Relaxed structures: BiSb3Se3Te3

Sheets with different numbers of (001) layers were taken from layered BiSb3Se3Te3, stacked as in the bulk. Indices refer to the conventional cell of the ordered crystal (P1). Each sheet stands free in vacuum, and its atoms and in-plane lattice relaxed.

BiSb3Se3Te3 (Cm), relaxed in PBE+D3(BJ) (VASP):
{"group": "Cm", "cell": {"a": 19.897, "b": 4.174, "c": 7.192, "beta": 96.31}, "sites": [["Bi", "2a", 0.0946, 0, 0.6876], ["Sb", "2a", 0.1012, 0.5, 0.1933], ["Sb", "2a", 0.4016, 0.5, 0.3086], ["Sb", "2a", 0.4021, 0, 0.804], ["Se", "2a", 0.1736, 0.5, 0.8913], ["Se", "2a", 0.3285, 0, 0.1149], ["Se", "2a", 0.4969, 0, 0.4984], ["Te", "2a", 0.1916, 0, 0.3788], ["Te", "2a", 0.3105, 0.5, 0.6177], ["Te", "2a", 0.4994, 0.5, 0.0054]]}

A sheet of BiSb3Se3Te3 (Cm), 1 layer, relaxed in PBE+D3(BJ) (VASP):
10
Lattice="7.1483 0 0 0 4.1497 0 0 0 20.6256" pbc="T T F"
Te 4.804 0 6.497
Se 1.223 2.075 6.867
Sb 2.437 0 8.323
Sb 5.965 2.075 8.306
Se 3.572 2.075 10.205
Te 0.044 0 10.269
Bi 4.696 0 12.129
Sb 1.157 2.075 12.332
Se 5.964 2.075 13.708
Te 2.305 0 14.113

A sheet of BiSb3Se3Te3 (Cm), 2 layers, relaxed in PBE+D3(BJ) (VASP):
20
Lattice="7.1636 0.0001 0 0.0001 4.1622 0 0 0 31.2092" pbc="T T F"
Te 4.813 0.001 6.822
Se 1.249 2.082 7.211
Sb 5.989 2.082 8.608
Sb 2.455 0.001 8.67
Te 0.036 0 10.573
Se 3.599 2.082 10.551
Bi 4.733 0.001 12.483
Sb 1.176 2.082 12.587
Se 6.024 2.082 14.046
Te 2.296 0 14.393
Te 3.75 2.081 16.781
Se 0.091 4.162 17.118
Sb 1.327 2.081 18.561
Sb 4.876 4.162 18.613
Te 6.121 2.081 20.545
Se 2.465 4.162 20.453
Bi 3.6 2.081 22.375
Sb 0.055 4.162 22.61
Se 4.862 4.162 23.958
Te 1.215 2.08 24.375
